Crystal record: ZnMoF6 (Fm-3m)

The starting structure is a calculated one from the Open Quantum Materials Database.

Method
Structure relaxed by r2SCAN in the program VASP. Relaxed separately: PBEsol (ABINIT).

Computing times, on virtual CPUs of a shared Intel Xeon server
Method | k-points | One run
r2SCAN (VASP) | 8×8×8 | not given
r2SCAN (GPAW) | 8×8×8 | 1.8 min on 8 CPUs
PBEsol (ABINIT) | 8×8×8 | not given
OFR2 (VASP) | 8×8×8 | not given
HSE12s (VASP) | 4×4×4 | not given
One run is the wall time to compute the 8-atom cell from scratch, at fixed geometry with those k-points, plus any analysis of its bands, orbitals and charges, which differs between methods.

A machine-learned potential finds that this structure, once disturbed, distorts and gains at least 10 meV per atom. r2SCAN tends to overstate a metal's moments. r2SCAN often misses the gap of magnetic compounds like this one. The density of states is a broadened average over interpolated bands, and can be 20% or more from the value at the Fermi level itself. Bulk ZnMoF6 was computed with parallel spins. At its relaxed geometry under PBEsol, one antiparallel start ends about 20 meV per magnetic atom higher, and no other order was tried. That test may not hold for r2SCAN, which finds much larger moments. A review of the runs doubts the density of states, as the average over energy may be far from the value at the Fermi level itself, and can even change the other way.

Structure
data_ZnMoF6
_symmetry_space_group_name_H-M 'Fm-3m'
_symmetry_Int_Tables_number 225
_cell_length_a 7.938
_cell_length_b 7.938
_cell_length_c 7.938
_cell_angle_alpha 90
_cell_angle_beta 90
_cell_angle_gamma 90
loop_
_atom_site_label
_atom_site_fract_x
_atom_site_fract_y
_atom_site_fract_z
F1 0 0 0.253
Zn1 0 0 0
Mo1 0 0 0.5

Properties
Property | r2SCAN | PBEsol
Formation energy (eV/atom) | −2.620 | −2.391
Spin moment per atom (μB) | 0.25 | 0.25
Volume per atom (Å³) | 15.63 | 15.50
Density of states at E_F (states/eV per atom) | 0.95 | 0.94

It has no band gap in r2SCAN, and the states at the Fermi level are mainly Mo d. The hybrid HSE06 in the program VASP has no result, as it failed a test of convergence. PBEsol+DMFT in the program w2dynamics has no result, as its Monte Carlo chains stayed in different states.